RbCdTlCl6 (P312)

RbCdTlCl6 was built from CsCdTlCl6 (P312) by replacing Cs by Rb.

How was it computed?
Our DFT code relaxed the cell in HSE06, with our DFT code's soft PAW datasets, plane waves to 420 eV, Gaussian smearing of 0.02 eV. That geometry also served for G0W0@HSE06 (VASP). A copy was also relaxed with r2SCAN (our DFT code).

Computing times, on virtual CPUs of a shared Intel Xeon server
Method | k-points | One run
HSE06 (our DFT code) | 4×4×3 | 71 s on 2 CPUs
r2SCAN (our DFT code) | 4×4×3 | 52 s on 1 CPU
r2SCAN+SOC (our DFT code) | 4×4×3 | 76 s on 1 CPU
MS-PBEl (VASP) | 4×4×3 | not given
DSH (VASP) | 2×2×2 | not given
G0W0@HSE06 (VASP) | 2×2×2 | not given
evGW@r2SCAN (VASP) | 2×2×2 | not given
One run is the wall time to compute the 9-atom cell from scratch, at fixed geometry with those k-points, plus any analysis of its bands, orbitals and charges, which differs between methods. One run of DSH (VASP) leaves out the run for its permittivity.

The G0W0@HSE06 k-mesh misses a band edge, which was reached by a step of 0.08 eV along the r2SCAN bands. Spin-orbit coupling is left out of the properties listed below, though the crystal holds Tl.

Where are the atoms?
Trigonal, P312 (No. 149), with a = 6.838 Å, c = 7.326 Å
Cl 6l (0.0049, 0.3756, 0.296)
Cd 1f (2/3, 1/3, 1/2)
Rb 1a (0, 0, 0)
Tl 1d (1/3, 2/3, 1/2)

Rb has 6 Cl at 3.35 Å; Tl has 6 Cl at 2.60 Å; Cd has 6 Cl at 2.65 Å.

What is known of its stability?
At 0 K, HSE06 finds no imaginary vibration at the zone centre.

What does the calculation predict?
Property | Method and value
Band gap (eV) | HSE06 gives 3.73, G0W0@HSE06 gives 5.27, r2SCAN gives 2.85
Formation energy (eV/atom) | HSE06 gives −1.253, r2SCAN gives −1.383
Volume per atom (Å³) | HSE06 gives 32.96, r2SCAN gives 32.44
Harmonic-mean electron mass (m_e) | r2SCAN gives 1.057
Highest TO phonon at Γ (cm⁻¹) | HSE06 gives 252, r2SCAN gives 247

In HSE06 the gap is nearly direct. evGW@r2SCAN tends to overestimate gaps. The self-consistent evGW@r2SCAN in the program VASP gives a band gap of 5.74 eV. Local-orbital LDA in the program CP2K disagrees on the harmonic-mean electron mass, giving 0.656 m_e. Rev-vdW-DF2 in the program VASP disagrees on the harmonic-mean electron mass, giving 0.780 m_e.